Relaxed structures: CoNi

The amount of Cu in CoNi was varied, by putting it in place of one Co atom in cells of 36, 16 and 8 atoms. In each cell the atoms and the lattice relaxed.

Cu substituting for Co in CoNi (R-3m), 5.56% Cu, spin-polarized, relaxed in r2SCAN:
36
Lattice="3.6929 6.3964 0 3.6978 -6.3992 0.0023 -2.4666 1.4241 -8.0835" pbc="T T T"
Ni 1.234 -3.555 -7.064
Ni -0.003 -1.415 -7.066
Ni 2.462 -1.42 -7.072
Ni -1.245 0.707 -7.075
Ni 1.238 0.707 -7.076
Ni 3.692 0.71 -7.072
Ni 2.455 2.842 -7.066
Ni -0.003 2.857 -7.075
Ni 1.227 4.977 -7.068
Cu -0.003 1.423 -5.071
Co 2.45 -2.82 -5.04
Co 1.244 -0.73 -5.042
Co 3.695 -0.712 -5.047
Co 2.485 1.42 -5.042
Co 4.898 1.421 -5.04
Co 1.241 3.577 -5.04
Co 3.694 3.553 -5.037
Co 2.447 5.665 -5.04
Co 2.448 -4.256 -3.033
Co 1.228 -2.135 -3.03
Co 3.695 -2.131 -3.04
Co -0.001 -0.018 -3.036
Co 2.467 -0.003 -3.041
Co 4.924 -0.002 -3.04
Co 1.246 2.142 -3.036
Co 3.694 2.137 -3.03
Co 2.466 4.262 -3.025
Ni 3.697 -3.556 -1.013
Ni 2.467 -1.423 -1.016
Ni 4.923 -1.421 -1.016
Ni 1.231 0.71 -1.015
Ni 3.696 0.707 -1.016
Ni 6.159 0.708 -1.013
Ni 2.459 2.837 -1.011
Ni 4.93 2.839 -1.009
Ni 3.697 4.981 -1.011

Cu substituting for Co in CoNi (R-3m), 5.56% Cu, spin-polarized, relaxed in PBEsol:
36
Lattice="3.6762 6.3673 0 3.6757 -6.3671 0.0002 -2.4508 1.415 -8.0135" pbc="T T T"
Ni 1.228 -3.539 -6.998
Ni -0.001 -1.411 -7
Ni 2.451 -1.414 -7.005
Ni -1.234 0.702 -7.009
Ni 1.234 0.703 -7.009
Ni 3.675 0.707 -7.005
Ni 0.001 2.841 -7.009
Ni 2.447 2.829 -7
Ni 1.225 4.953 -7.005
Co 2.436 -2.808 -4.994
Co 1.236 -0.731 -4.995
Co 3.676 -0.707 -4.995
Cu 0 1.415 -5.012
Co 2.476 1.417 -4.995
Co 4.875 1.417 -4.994
Co 3.676 3.538 -4.99
Co 1.24 3.558 -4.994
Co 2.44 5.637 -4.994
Co 2.439 -4.238 -3.006
Co 1.224 -2.124 -3.014
Co 3.676 -2.124 -3.02
Co -0.001 -0.014 -3.007
Co 2.451 0 -3.023
Co 4.902 0.001 -3.02
Co 1.238 2.13 -3.007
Co 3.677 2.124 -3.014
Co 2.452 4.244 -3.01
Ni 3.676 -3.537 -1.01
Ni 2.453 -1.414 -1.014
Ni 4.897 -1.412 -1.013
Ni 1.225 0.708 -1.013
Ni 3.676 0.706 -1.014
Ni 6.126 0.707 -1.01
Ni 2.447 2.824 -1.014
Ni 4.904 2.828 -1.013
Ni 3.679 4.958 -1.014

Cu substituting for Co in CoNi (R-3m), 12.5% Cu, spin-polarized, relaxed in r2SCAN:
{"group": "R3m", "cell": {"a": 4.929, "c": 24.326}, "sites": [["Co", "3a", 0, 0, 0.3765], ["Co", "9b", 0.1667, 0.3334, 0.9584], ["Co", "9b", 0.1683, 0.3365, 0.7084], ["Cu", "3a", 0, 0, 0.6241], ["Ni", "3a", 0, 0, 0.1247], ["Ni", "3a", 0, 0, 0.8754], ["Ni", "9b", 0.0018, 0.5009, 0.8747], ["Ni", "9b", 0.1669, 0.3337, 0.4582]]}

Cu substituting for Co in CoNi (R-3m), 12.5% Cu, spin-polarized, relaxed in PBEsol:
{"group": "R3m", "cell": {"a": 4.903, "c": 24.062}, "sites": [["Co", "3a", 0, 0, 0.3745], ["Co", "9b", 0.0008, 0.5004, 0.6256], ["Co", "9b", 0.1686, 0.3371, 0.7085], ["Cu", "3a", 0, 0, 0.625], ["Ni", "3a", 0, 0, 0.1244], ["Ni", "3a", 0, 0, 0.8756], ["Ni", "9b", 0.0019, 0.501, 0.8749], ["Ni", "9b", 0.1667, 0.3334, 0.4578]]}

Cu substituting for Co in CoNi (R-3m), 25% Cu, spin-polarized, relaxed in r2SCAN:
8
Lattice="-1.2323 -2.1343 0 1.2323 -2.1343 0 1.2323 -0.7114 16.2729" pbc="T T T"
Ni 0 -2.846 1.043
Co 1.232 -2.134 3.068
Co 0 -1.423 5.067
Ni 0 -2.846 7.087
Ni 1.232 -2.134 9.098
Cu 1.232 -3.557 11.165
Co 0 -2.846 13.276
Ni 1.232 -2.134 15.287

Cu substituting for Co in CoNi (R-3m), 25% Cu, spin-polarized, relaxed in PBEsol:
8
Lattice="-1.2256 -2.1229 0 1.2256 -2.1229 0 1.2256 -0.7076 16.1197" pbc="T T T"
Ni 0 -2.831 1.034
Co 1.226 -2.123 3.041
Co 0 -1.415 5.011
Ni 0 -2.831 7.014
Ni 1.226 -2.123 9.022
Cu 1.226 -3.538 11.074
Co 0 -2.831 13.157
Ni 1.226 -2.123 15.127
